Relaxed structures: LiC2HO2

In LiC2HO2, one C atom in 12 (next to 1 H) was replaced by B, N or Ge. All runs used one cell of 36 atoms, in which the atoms and the lattice relaxed.

LiC2HO2 (P-1), relaxed in PBEsol (VASP):
{"group": "P-1", "cell": {"a": 3.327, "b": 4.921, "c": 7.451, "alpha": 76.09, "beta": 85.89, "gamma": 79.37}, "sites": [["C", "2i", 0.0784, 0.8939, 0.0695], ["C", "2i", 0.1984, 0.9415, 0.2461], ["H", "2i", 0.1293, 0.6728, 0.0564], ["Li", "2i", 0.4494, 0.6751, 0.624], ["O", "2i", 0.1038, 0.1885, 0.2793], ["O", "2i", 0.4025, 0.7306, 0.3555]]}

N substituting for C (next to 1 H) in LiC2HO2 (P-1), 1 in 12, spin-polarized, relaxed in PBEsol (VASP):
36
Lattice="4.2384 4.8636 -0.0498 5.5711 -4.8183 -0.0838 0.6219 3.1746 -7.3531" pbc="T T T"
H 4.991 6.523 -7.051
H 3.921 1.725 -6.965
H 7.317 1.711 -6.995
C 4.015 2.814 -6.878
C 7.368 2.803 -6.909
C 5.043 7.604 -6.911
C 1.261 3.313 -5.619
C 4.525 3.334 -5.583
C 7.824 3.341 -5.606
O 6.784 -0.224 -5.543
O 3.536 -0.263 -5.345
O 4.479 4.587 -5.348
O 5.019 2.485 -4.777
O 8.255 2.503 -4.756
Li 5.185 0.561 -4.661
Li 8.406 0.582 -4.686
O 1.715 2.513 -4.727
Li 6.124 5.449 -4.664
Li 4.289 -2.173 -2.815
Li 5.275 2.646 -2.841
Li 1.99 2.656 -2.808
O 2.149 0.742 -2.692
O 5.436 0.709 -2.709
O 8.716 0.777 -2.723
O 5.928 -1.386 -2.072
O 6.884 3.506 -2.12
O 3.638 3.475 -2.032
C 2.61 -0.098 -1.859
C 5.899 -0.124 -1.869
C 9.17 -0.086 -1.915
N 9.655 0.392 -0.694
C 3.101 0.434 -0.564
C 6.398 0.415 -0.582
H 5.463 -3.454 -0.522
H 3.192 1.523 -0.482
H 6.443 1.506 -0.488

Ge substituting for C (next to 1 H) in LiC2HO2 (P-1), 1 in 12, relaxed in PBEsol (VASP):
36
Lattice="4.2454 4.8306 -0.0544 5.7068 -4.8913 0.0138 0.514 3.2416 -7.5842" pbc="T T T"
H 7.634 1.826 -7.422
C 7.503 2.897 -7.224
H 3.916 1.653 -7.119
H 5.153 6.469 -7.095
C 4.035 2.741 -7.047
C 0.825 2.705 -6.812
C 4.57 3.259 -5.757
C 7.854 3.346 -5.835
O 3.513 -0.247 -5.481
C 1.228 3.184 -5.521
O 4.498 4.508 -5.509
O 6.827 -0.446 -5.231
Li 8.49 0.512 -4.963
O 5.122 2.423 -4.97
O 8.232 2.454 -5.02
Li 5.235 0.506 -4.696
O 1.719 2.355 -4.68
Li 6.108 5.308 -4.639
O 8.749 0.732 -3.067
Li 4.351 -2.156 -3.024
Li 5.324 2.651 -2.999
Li 1.915 2.602 -2.824
O 5.388 0.739 -2.691
O 2.049 0.675 -2.516
O 3.624 3.531 -2.462
C 9.167 -0.12 -2.241
O 6.989 3.417 -2.162
O 6.014 -1.342 -2.142
C 5.918 -0.095 -1.891
C 2.647 -0.183 -1.785
C 6.397 0.428 -0.576
C 3.204 0.299 -0.492
Ge 5.304 -4.289 -0.388
H 3.309 1.386 -0.39
H 6.241 1.498 -0.391
H 5.093 -2.802 -0.134
